LuCo (Pm-3m)

This crystal was built from YCo (Cmcm) by replacing Y by Lu, then relaxing it anew from the CsCl type structure.

The geometry is from r2SCAN (VASP, 500 eV cutoff) under symmetry constraints. Single-point runs followed with the hybrid HSE06 (VASP) and PBEsol+SOC (VASP). Values from PBEsol (VASP) follow a separate relaxation.

Computing times, on virtual CPUs of a shared Intel Xeon server
Method | k-points | One run
r2SCAN (VASP) | 8×8×8 | not given
r2SCAN (GPAW) | 8×8×8 | 65 s on 2 CPUs
PBEsol (VASP) | 8×8×8 | not given
PBEsol+SOC (VASP) | 8×8×8 | not given
SCAN (VASP) | 8×8×8 | not given
MS-PBEl (VASP) | 8×8×8 | not given
HSE06 (VASP) | 5×5×5 | not given
PBEsol+DMFT (w2dynamics) | 12×12×12 | not given
One run is the wall time to compute the 2-atom cell from scratch, at fixed geometry with those k-points, plus any analysis of its bands, orbitals and charges, which differs between methods. DMFT's k-points and times are for primitive cells, which can have fewer atoms, and one run covers its bands and all the iterations of its loop.

The spins were started parallel, and another order may lie lower. A review of the runs doubts the spin moment per atom from HSE06 (VASP), as a missing or small moment may come from starting with too little spin, or none. A review of the runs doubts the spin moment per atom from HSE06 (VASP), as the k-mesh, or the interpolation on it, may be too coarse.

The crystal is cubic (Pm-3m). Its primitive cell in POSCAR format:
LuCo
1.0
3.2709 0 0
0 3.2709 0
0 0 3.2709
Lu Co
1 1
Direct
0 0 0
0.5 0.5 0.5

Property | Method and value
Formation energy (eV/atom) | r2SCAN gives −0.223, PBEsol gives −0.221
Spin moment per atom (μB) | r2SCAN gives 0.21, HSE06 gives 0.00, PBEsol gives 0.13, PBEsol+SOC gives 0.14
Volume per atom (Å³) | r2SCAN gives 17.50, PBEsol gives 16.52
Highest TO phonon at Γ (cm⁻¹) | PBEsol gives 168

It has no band gap in r2SCAN. Dynamical mean-field theory (PBEsol+DMFT in w2dynamics; U = 7.3 eV and J = 0.88 eV on Co d; no 4f states) describes the paramagnet at 600 K. Such results depend on U and J. The paramagnet is a Fermi liquid. It has a mass enhancement of 1.6 and no large unscreened d moment.

At 0 K, PBEsol finds no imaginary vibration at the zone centre.